Computed properties of Hf2V (P-6m2)

Hf2V was derived from Ti2V (P-6m2; itself made from Ti by substitution) by replacing Ti by Hf.

How was it computed?
We optimised the atoms and lattice with plane-wave PBEsol in VASP, keeping the symmetry. We then ran r2SCAN (VASP) on the result. For comparison we relaxed it with the machine-learned potential SevenNet-0.

Computing times, on virtual CPUs of a shared server
Method | k-points | Work | Runs | Total CPU time
PBEsol (VASP) | 9×9×13 | 5 cells of 3 atoms, relaxed | 32 | 51 min
r2SCAN (VASP) | 9×9×13 | 5 cells of 3 atoms, fixed geometry | 10 | 34 min
SevenNet-0 | n/a | 5 cells of 3 atoms, relaxed, some with phonons and elastic constants | 68 | under 20 s
This crystal was computed as one of a series. A total includes any relaxation, mostly from another method's geometry, and further runs for band edges, spin states, other properties or references, whose cells and meshes can differ.

A machine-learned potential finds that this structure, once disturbed, distorts and gains at least 48 meV per atom. The Fermi velocity is from interpolated bands, which at times puts it 10 to 20% too low. The density of states is a broadened average over interpolated bands, and can be 20% or more from the value at the Fermi level itself.

Where are the atoms?
The crystal is hexagonal (P-6m2). Its primitive cell in fractional coordinates:
a, b, c = 4.681, 4.681, 2.959 Å; α, β, γ = 90°, 90°, 120°
Hf 0 0 0
Hf 0.3333 0.6667 0.5
V 0.6667 0.3333 0.5

What does the calculation predict?
Property | PBEsol | SevenNet-0 | r2SCAN
Formation energy (eV/atom) | 0.209 | 0.241 | n/a
Volume per atom (Å³) | 18.71 | 19.54 | n/a
Bulk modulus (GPa) | n/a | 106 | n/a
Density of states at E_F (states/eV per atom) | 1.03 | n/a | 0.91
Mean Fermi velocity (10⁵ m/s) | 2.7 | n/a | 2.9

It has no band gap in PBEsol, and the states at the Fermi level are mainly V d and Hf d.

What is known of its stability?
At 0 K, SevenNet-0 finds it unstable, with imaginary vibration at the zone centre (down to 79i cm⁻¹). In PBEsol it is unstable against its elements.